Relaxed structures: AlB2N3

In AlB2N3, every B atom was replaced by P or Ga. Each began in the structure of AlB2N3, and the atoms and the lattice relaxed within its symmetry.

AlB2N3 (P-3m1), unstable to distortion according to a learned potential, relaxed in r2SCAN+D3(BJ) (VASP):
{"group": "P-3m1", "cell": {"a": 2.709, "c": 20.819}, "sites": [["Al", "2c", 0, 0, 0.4082], ["B", "2c", 0, 0, 0.0806], ["B", "2c", 0, 0, 0.2409], ["N", "2d", "1/3", "2/3", 0.0806], ["N", "2d", "1/3", "2/3", 0.4305], ["N", "2d", "1/3", "2/3", 0.7593]]}

AlB2N3 (P-3m1), unstable to distortion according to a learned potential, relaxed in LDA (GPAW):
{"group": "P-3m1", "cell": {"a": 2.675, "c": 19.877}, "sites": [["Al", "2c", 0, 0, 0.4044], ["B", "2c", 0, 0, 0.0801], ["B", "2c", 0, 0, 0.2397], ["N", "2d", "1/3", "2/3", 0.0802], ["N", "2d", "1/3", "2/3", 0.4344], ["N", "2d", "1/3", "2/3", 0.7602]]}

AlB2N3 (P-3m1), unstable to distortion according to a learned potential, relaxed in r2SCAN+rVV10 (VASP):
{"group": "P-3m1", "cell": {"a": 2.711, "c": 20.673}, "sites": [["Al", "2c", 0, 0, 0.4078], ["B", "2c", 0, 0, 0.0801], ["B", "2c", 0, 0, 0.2404], ["N", "2d", "1/3", "2/3", 0.0801], ["N", "2d", "1/3", "2/3", 0.4306], ["N", "2d", "1/3", "2/3", 0.7598]]}

AlP2N3 (P-3m1), unstable to distortion according to a learned potential, relaxed in rev-vdW-DF2 (Quantum ESPRESSO):
{"group": "P-3m1", "cell": {"a": 3.132, "c": 17.567}, "sites": [["Al", "2c", 0, 0, 0.396], ["N", "2d", "1/3", "2/3", 0.0679], ["N", "2d", "1/3", "2/3", 0.3959], ["N", "2d", "1/3", "2/3", 0.7851], ["P", "2c", 0, 0, 0.0657], ["P", "2c", 0, 0, 0.1969]]}

AlP2N3 (P-3m1), unstable to distortion according to a learned potential, relaxed in LDA (GPAW):
{"group": "P-3m1", "cell": {"a": 3.095, "c": 16.944}, "sites": [["Al", "2c", 0, 0, 0.3954], ["N", "2d", "1/3", "2/3", 0.0683], ["N", "2d", "1/3", "2/3", 0.3956], ["N", "2d", "1/3", "2/3", 0.7828], ["P", "2c", 0, 0, 0.0669], ["P", "2c", 0, 0, 0.2007]]}

AlP2N3 (P-3m1), unstable to distortion according to a learned potential, relaxed in r2SCAN+rVV10 (VASP):
{"group": "P-3m1", "cell": {"a": 3.101, "c": 17.423}, "sites": [["Al", "2c", 0, 0, 0.3953], ["N", "2d", "1/3", "2/3", 0.0671], ["N", "2d", "1/3", "2/3", 0.3952], ["N", "2d", "1/3", "2/3", 0.7863], ["P", "2c", 0, 0, 0.0654], ["P", "2c", 0, 0, 0.1959]]}

AlGa2N3 (P-3m1), unstable to distortion according to a learned potential, relaxed in r2SCAN+D3(BJ) (VASP):
{"group": "P-3m1", "cell": {"a": 3.157, "c": 21.369}, "sites": [["Al", "2c", 0, 0, 0.414], ["Ga", "2c", 0, 0, 0.0821], ["Ga", "2c", 0, 0, 0.2464], ["N", "2d", "1/3", "2/3", 0.0821], ["N", "2d", "1/3", "2/3", 0.4139], ["N", "2d", "1/3", "2/3", 0.7537]]}

AlGa2N3 (P-3m1), unstable to distortion according to a learned potential, relaxed in rev-vdW-DF2 (Quantum ESPRESSO):
{"group": "P-3m1", "cell": {"a": 3.18, "c": 21.317}, "sites": [["Al", "2c", 0, 0, 0.4154], ["Ga", "2c", 0, 0, 0.0829], ["Ga", "2c", 0, 0, 0.2485], ["N", "2d", "1/3", "2/3", 0.0829], ["N", "2d", "1/3", "2/3", 0.4153], ["N", "2d", "1/3", "2/3", 0.7517]]}

AlGa2N3 (P-3m1), unstable to distortion according to a learned potential, relaxed in LDA (GPAW):
{"group": "P-3m1", "cell": {"a": 3.184, "c": 20.734}, "sites": [["Al", "2c", 0, 0, 0.4149], ["Ga", "2c", 0, 0, 0.0826], ["Ga", "2c", 0, 0, 0.2475], ["N", "2d", "1/3", "2/3", 0.0826], ["N", "2d", "1/3", "2/3", 0.4149], ["N", "2d", "1/3", "2/3", 0.7526]]}

AlGa2N3 (P-3m1), unstable to distortion according to a learned potential, relaxed in r2SCAN+rVV10 (VASP):
{"group": "P-3m1", "cell": {"a": 3.16, "c": 21.206}, "sites": [["Al", "2c", 0, 0, 0.4141], ["Ga", "2c", 0, 0, 0.0817], ["Ga", "2c", 0, 0, 0.2471], ["N", "2d", "1/3", "2/3", 0.0818], ["N", "2d", "1/3", "2/3", 0.414], ["N", "2d", "1/3", "2/3", 0.7531]]}
